Relaxed structures: MgCu2SiS2Se2

Films of MgCu2SiS2Se2 with (110) faces were cut to different thicknesses. Each has the bulk's composition, and bare surfaces. Indices refer to the conventional cell of the ordered crystal (Fmm2). The in-plane lattice was held at the bulk's, and all atoms relaxed.

The (110) surface of MgCu2SiS2Se2 (Fmm2), 5.5 Å film, relaxed in r2SCAN:
16
Lattice="5.5301 0 0 0 10.5542 0 0 0 18.328" pbc="T T F"
S 1.412 8.092 5.755
Cu 5.335 9.118 6.656
Se 3.831 6.04 7.21
Si 2.486 7.882 7.508
S 3.651 9.743 7.792
Se 1.274 2.339 8.71
Mg 2.81 4.422 8.886
Cu 5.279 6.195 9.064
Cu 3.032 0.918 9.264
Mg 5.502 9.699 9.442
Se 1.507 7.616 9.618
S 4.661 4.466 10.536
Si 0.295 2.605 10.82
Se 4.48 0.763 11.118
Cu 2.977 3.841 11.672
S 1.37 2.815 12.573

The (110) surface of MgCu2SiS2Se2 (Fmm2), 5.5 Å film, relaxed in PBEsol:
16
Lattice="5.5137 0 0 0 10.4245 0 0 0 18.328" pbc="T T F"
S 1.423 7.993 5.757
Cu 5.354 8.981 6.72
Se 3.861 5.937 7.184
Si 2.52 7.779 7.504
S 3.663 9.652 7.8
Se 1.235 2.255 8.72
Mg 2.671 4.486 8.929
Cu 5.282 6.088 9.042
Cu 3.005 0.876 9.286
Mg 0.102 9.698 9.399
Se 1.537 7.467 9.608
S 4.624 4.44 10.528
Si 0.253 2.567 10.824
Se 4.425 0.725 11.144
Cu 2.933 3.768 11.608
S 1.35 2.781 12.571

The (110) surface of MgCu2SiS2Se2 (Fmm2), 5.5 Å film, relaxed in HSE06:
16
Lattice="5.5498 0 0 0 10.6444 0 0 0 18.328" pbc="T T F"
S 1.423 8.115 5.747
Cu 5.32 9.176 6.561
Se 3.825 6.118 7.25
Si 2.471 7.954 7.513
S 3.646 9.805 7.755
Se 1.287 2.435 8.704
Mg 2.924 4.398 8.874
Cu 5.299 6.292 9.1
Cu 3.042 0.969 9.228
Mg 5.417 9.72 9.454
Se 1.504 7.757 9.624
S 4.695 4.483 10.573
Si 0.32 2.631 10.815
Se 4.516 0.796 11.078
Cu 3.021 3.854 11.767
S 1.368 2.792 12.581

The (110) surface of MgCu2SiS2Se2 (Fmm2), 8.3 Å film, relaxed in r2SCAN:
24
Lattice="5.5301 0 0 0 10.5542 0 0 0 21.0854" pbc="T T F"
Se 3.676 6.203 6.514
S 1.489 9.113 6.478
Si 2.704 7.982 7.657
Mg 2.336 4.399 7.963
Cu 0.317 10.101 8.095
Cu 5.174 5.642 8.222
S 3.948 9.297 8.964
Se 1.348 1.499 9.059
Se 1.473 6.66 9.206
S 4.318 3.904 9.335
Cu 2.776 0.052 10.543
Si 0.011 2.562 10.543
Cu 2.776 5.125 10.543
Mg 0.011 8.324 10.543
S 1.234 3.904 11.75
Se 4.079 6.66 11.88
Se 4.204 1.499 12.027
S 1.603 9.297 12.122
Cu 0.377 5.642 12.863
Cu 5.234 10.101 12.99
Mg 3.215 4.399 13.122
Si 2.847 7.982 13.428
Se 1.875 6.203 14.572
S 4.062 9.113 14.607

The (110) surface of MgCu2SiS2Se2 (Fmm2), 8.3 Å film, relaxed in PBEsol:
24
Lattice="5.5137 0 0 0 10.4245 0 0 0 21.0854" pbc="T T F"
S 1.437 8.982 6.467
Se 3.612 6.063 6.579
Si 2.655 7.873 7.681
Mg 2.199 4.262 8.04
Cu 0.308 9.97 8.082
Cu 5.134 5.604 8.277
S 3.906 9.254 8.931
Se 1.354 1.461 9.055
S 4.289 3.851 9.332
Se 1.438 6.612 9.27
Cu 2.768 0.042 10.543
Si 0.011 2.53 10.543
Cu 2.768 5.074 10.543
Mg 0.011 8.364 10.543
S 1.246 3.851 11.754
Se 4.097 6.612 11.816
Se 4.181 1.461 12.03
S 1.629 9.254 12.154
Cu 0.402 5.604 12.809
Mg 3.337 4.262 13.045
Cu 5.227 9.97 13.003
Si 2.88 7.873 13.404
Se 1.923 6.063 14.506
S 4.098 8.982 14.619

The (110) surface of MgCu2SiS2Se2 (Fmm2), 8.3 Å film, relaxed in HSE06:
24
Lattice="5.5498 0 0 0 10.6444 0 0 0 21.0854" pbc="T T F"
Se 3.631 6.23 6.484
S 1.564 9.203 6.467
Si 2.731 8.031 7.648
Mg 2.378 4.398 7.981
Cu 5.201 5.726 8.147
Cu 0.32 10.204 8.051
S 3.981 9.317 8.969
Se 1.342 1.568 9.052
Se 1.494 6.709 9.168
S 4.364 3.969 9.335
Cu 2.786 0.081 10.543
Si 0.011 2.62 10.543
Cu 2.786 5.188 10.543
Mg 0.011 8.31 10.543
S 1.207 3.969 11.751
Se 4.078 6.709 11.917
Se 4.229 1.568 12.034
S 1.59 9.317 12.117
Cu 0.37 5.726 12.938
Cu 5.251 10.204 13.035
Mg 3.193 4.398 13.105
Si 2.841 8.031 13.437
Se 1.94 6.23 14.602
S 4.008 9.203 14.618

The (110) surface of MgCu2SiS2Se2 (Fmm2), 11.0 Å film, relaxed in r2SCAN:
32
Lattice="5.5301 0 0 0 10.5542 0 0 0 23.8427" pbc="T T F"
Se 3.655 6.156 6.521
S 1.554 9.142 6.515
Si 2.738 7.952 7.669
Mg 2.368 4.357 8.074
Cu 0.414 10.142 8.144
Cu 5.222 5.753 8.198
Se 1.35 1.725 8.933
S 4.04 9.221 8.953
Se 1.528 6.659 9.266
S 4.358 4.108 9.473
Cu 2.632 0.022 10.175
Si 0.086 2.754 10.54
Mg 5.38 8.085 10.655
Cu 2.79 5.178 10.75
Se 4.258 1.274 11.601
S 1.212 4.026 11.918
S 1.58 9.303 11.925
Se 4.064 6.551 12.242
Cu 0.002 10.455 13.093
Mg 2.942 2.808 13.187
Si 2.706 8.032 13.303
Cu 0.16 5.299 13.668
S 3.964 9.385 14.37
Se 1.264 1.382 14.576
S 4.282 3.944 14.89
Se 1.442 7.002 14.909
Cu 3.1 0.475 15.644
Cu 2.378 4.865 15.698
Mg 0.424 9.634 15.768
Si 0.054 2.675 16.174
Se 4.667 0.879 17.322
S 1.238 3.865 17.328

The (110) surface of MgCu2SiS2Se2 (Fmm2), 11.0 Å film, relaxed in PBEsol:
32
Lattice="5.5137 0 0 0 10.4245 0 0 0 23.8427" pbc="T T F"
S 1.507 9.041 6.523
Se 3.638 6.065 6.58
Si 2.7 7.867 7.698
Mg 2.271 4.293 8.102
Cu 0.404 10.003 8.174
Cu 5.191 5.693 8.269
Se 1.355 1.659 8.959
S 4.001 9.166 8.954
Se 1.509 6.61 9.323
S 4.328 4.007 9.434
Cu 2.603 0.001 10.231
Si 0.082 2.694 10.554
Cu 2.806 5.097 10.709
Mg 5.328 8.059 10.676
Se 4.23 1.22 11.626
S 1.208 4.016 11.893
S 1.576 9.228 11.949
Se 4.068 6.432 12.217
Cu 5.492 10.31 13.134
Mg 2.969 2.847 13.166
Si 2.702 7.906 13.289
Cu 0.181 5.213 13.611
S 3.969 9.219 14.409
Se 1.275 1.398 14.52
S 4.296 3.954 14.889
Se 1.429 6.871 14.884
Cu 3.106 0.48 15.574
Cu 2.379 4.791 15.669
Mg 0.512 9.505 15.741
Si 0.083 2.655 16.145
Se 4.659 0.853 17.263
S 1.277 3.829 17.32

The (110) surface of MgCu2SiS2Se2 (Fmm2), 13.8 Å film, relaxed in r2SCAN:
40
Lattice="5.5301 0 0 0 10.5542 0 0 0 26.6001" pbc="T T F"
S 1.537 9.109 6.485
Se 3.661 6.144 6.55
Si 2.734 7.955 7.664
Mg 2.371 4.363 8.112
Cu 0.399 10.152 8.087
Cu 5.226 5.761 8.235
Se 1.346 1.708 8.918
S 4.02 9.281 8.91
Se 1.525 6.698 9.287
S 4.369 4.108 9.509
Cu 2.658 0.066 10.2
Si 0.086 2.716 10.538
Mg 5.481 8.289 10.606
Cu 2.804 5.224 10.758
Se 4.31 1.233 11.669
S 1.295 3.931 11.877
S 1.621 9.456 12.015
Se 4.11 6.738 12.101
Mg 2.781 2.559 13.3
Cu 0.016 5.171 13.3
Si 2.781 8.149 13.3
Cu 0.016 10.479 13.3
Se 1.452 6.738 14.499
S 3.942 9.456 14.586
S 4.267 3.931 14.724
Se 1.253 1.233 14.931
Cu 2.759 5.224 15.842
Mg 0.081 8.289 15.994
Si 5.476 2.716 16.062
Cu 2.905 0.066 16.401
S 1.194 4.108 17.091
Se 4.037 6.698 17.313
Se 4.216 1.708 17.682
S 1.542 9.281 17.69
Cu 0.336 5.761 18.365
Mg 3.192 4.363 18.488
Cu 5.163 10.152 18.514
Si 2.828 7.955 18.937
Se 1.901 6.144 20.05
S 4.025 9.109 20.116

The (110) surface of MgCu2SiS2Se2 (Fmm2), 13.8 Å film, relaxed in PBEsol:
40
Lattice="5.5137 0 0 0 10.4245 0 0 0 26.6001" pbc="T T F"
S 1.48 9 6.494
Se 3.635 6.05 6.602
Si 2.69 7.865 7.693
Mg 2.282 4.298 8.145
Cu 0.388 10.017 8.118
Cu 5.19 5.706 8.292
Se 1.345 1.654 8.94
S 3.975 9.223 8.903
Se 1.497 6.645 9.342
S 4.337 4.037 9.497
Cu 2.623 0.049 10.242
Si 0.083 2.671 10.557
Mg 5.418 8.264 10.624
Cu 2.797 5.155 10.738
Se 4.291 1.174 11.679
S 1.295 3.906 11.88
S 1.621 9.359 12.023
Se 4.11 6.625 12.091
Mg 2.773 2.522 13.3
Cu 0.016 5.098 13.3
Si 2.773 8.025 13.3
Cu 0.016 10.325 13.3
Se 1.436 6.625 14.509
S 3.925 9.359 14.577
S 4.251 3.906 14.72
Se 1.255 1.174 14.921
Cu 2.749 5.155 15.862
Si 5.463 2.671 16.043
Mg 0.128 8.264 15.976
Cu 2.923 0.049 16.359
S 1.209 4.037 17.103
Se 4.049 6.645 17.258
Se 4.201 1.654 17.66
S 1.571 9.223 17.697
Cu 0.356 5.706 18.308
Mg 3.263 4.298 18.455
Cu 5.158 10.017 18.483
Si 2.856 7.865 18.908
Se 1.911 6.05 19.998
S 4.066 9 20.106

The (110) surface of MgCu2SiS2Se2 (Fmm2), 13.8 Å film, relaxed in HSE06:
40
Lattice="5.5498 0 0 0 10.6444 0 0 0 26.6001" pbc="T T F"
S 1.632 9.177 6.439
Se 3.624 6.155 6.524
Si 2.763 7.99 7.647
Cu 0.387 10.212 7.978
Mg 2.431 4.362 8.141
Cu 5.267 5.847 8.151
Se 1.343 1.779 8.879
S 4.06 9.298 8.895
Se 1.549 6.752 9.257
S 4.429 4.186 9.528
Cu 2.735 0.13 10.111
Si 0.099 2.757 10.523
Mg 5.528 8.327 10.61
Cu 2.811 5.287 10.791
Se 4.347 1.263 11.64
S 1.311 3.927 11.881
S 1.645 9.534 12.005
Se 4.12 6.828 12.116
Mg 2.791 2.54 13.3
Cu 0.016 5.22 13.3
Si 2.791 8.242 13.3
Cu 0.016 10.576 13.3
Se 1.462 6.828 14.484
S 3.937 9.534 14.595
S 4.271 3.927 14.719
Se 1.235 1.263 14.96
Cu 2.771 5.287 15.809
Mg 0.055 8.327 15.99
Si 5.484 2.757 16.077
Cu 2.847 0.13 16.489
S 1.153 4.186 17.072
Se 4.033 6.752 17.343
Se 4.239 1.779 17.721
S 1.523 9.298 17.705
Cu 0.316 5.847 18.45
Mg 3.151 4.362 18.459
Cu 5.195 10.212 18.622
Si 2.819 7.99 18.953
Se 1.958 6.155 20.076
S 3.95 9.177 20.161
